Monoclinic LiAgF from first principles

This crystal was built from Ag2F (P-3m1) by making a 2 + 2 superlattice of Ag and Li (11-20) planes.

How was it computed?
VASP relaxed the cell in PBEsol, with PBE PAW potentials (Li_sv, F, Ag), a 520 eV cutoff, Gaussian smearing of 0.1 eV.

Computing times, on virtual CPUs of a shared server
Method | k-points | One run
PBEsol (VASP) | 5×5×4 | 3.3 min on 2 CPUs
SCAN (VASP) | 5×5×4 | 5.8 min on 4 CPUs
One run is the wall time to compute the 12-atom cell from scratch, at fixed geometry with those k-points, plus any analysis of its bands, orbitals and charges, which differs between methods.

An atom moved by 1.7 Å as the cell relaxed, so its bonds may not be those that it was built with. The cell's proportions changed by 24% as it relaxed. A machine-learned potential finds that this structure, once disturbed, distorts and gains at least 64 meV per atom. The relaxed crystal lies within 0.1 Å of the higher symmetry P4/nmm. In a test of crystals so near a higher symmetry, about one in twenty had stopped over 1 meV per atom short of its minimum.

Where are the atoms?
The crystal is monoclinic, C2/m (No. 12), with a = 5.148 Å, b = 5.189 Å, c = 6.249 Å, β = 90.7°. Its sites are F 4g (0, 0.250, 0); Li 4i (0.751, 0, 0.065); Ag 4i (0.249, 0, 0.437). Li has 4 F at 1.87 Å.

What does the calculation predict?
Property | PBEsol
Formation energy (eV/atom) | −1.593
Volume per atom (Å³) | 13.91

It has no band gap in PBEsol. The machine-learned potential SevenNet-0 has no result, as it relaxes the crystal to another structure.